Computed properties of PtLi2In (P4/mmm)

This crystal was derived from PtAu2In (P4/mmm) by replacing Au by Li.

PBEsol: plane-wave DFT (our DFT code), gave the structure
MACE-MPA-0: machine-learned potential, relaxed for itself

Computing times, on virtual CPUs of a shared Intel Xeon server
Method | k-points | One run
PBEsol (our DFT code) | 10×10×10 | 27 s on 1 CPU
r2SCAN (our DFT code) | 10×10×10 | 48 s on 1 CPU
mBEEF (VASP) | 10×10×10 | not given
HSE06 (our DFT code) | 8×8×8 | 1.7 min on 2 CPUs
HISS (our DFT code) | 8×8×8 | 1.8 min on 2 CPUs
MACE-MPA-0 | n/a | under 1 s on 1 CPU
One run is the wall time to compute the 4-atom cell from scratch, at fixed geometry with those k-points, plus any analysis of its bands, orbitals and charges, which differs between methods.

The plasma energy is the unscreened one, from the bands' slopes on the Fermi surface, which was sampled on a fine grid of its own, and not on the k-mesh. It is not the plasmon's energy, which is shifted by transitions between bands. Among metals that have been measured, Drude fits to optical data mostly come within 10% of such values for simple and noble metals. They are up to about 40% lower for transition metals and their compounds, and lower still for strongly correlated ones. The mean over directions is a root mean square. Spin-orbit coupling can matter with Pt: in tests on metals with 5d elements, it lowered the plasma energy by 5% typically and 17% at most. The resistivity is only the part that phonons cause in a perfect, ordered crystal, by the Boltzmann equation with harmonic phonons and no thermal expansion. In tests, half of 74 compounds measured 1.1 to 2 times r2SCAN's value, or 1.2 to 2.1 times PBEsol's, in part from their defects. A quarter measured more, carbides often several times as much, and a few about a third less than was computed. Spin-orbit coupling is left out, and can matter with Pt: in tests with Ta, W, Re, Ir and Pt, leaving it out put the resistivity 4 to 36% low. The mean over directions is the inverse of the mean conductivity, and is near a polycrystal's value.

Method | Formation energy (eV/atom) | Volume per atom (Å³) | Resistivity from phonons at 300 K (mean over directions), in μΩ cm | Drude plasma energy (mean over directions), in eV
PBEsol | −0.481 | 15.56 | 12.4 | 6.87
MACE-MPA-0 | −0.507 | 16.14 | n/a | n/a

It has no band gap in PBEsol. It has none in HSE06 or HISS either.

At 0 K, PBEsol finds no imaginary vibration in a supercell of 108 atoms.

The crystal is tetragonal (P4/mmm). Its primitive cell in JSON:
{"lattice_angstrom": [[3.903, 0.0, 0.0], [0.0, 3.903, 0.0], [0.0, 0.0, 4.0869]], "species": ["In", "Pt", "Li", "Li"], "fractional": [[0.5, 0.5, 0.0], [0.0, 0.0, 0.0], [0.0, 0.5, 0.5], [0.5, 0.0, 0.5]]}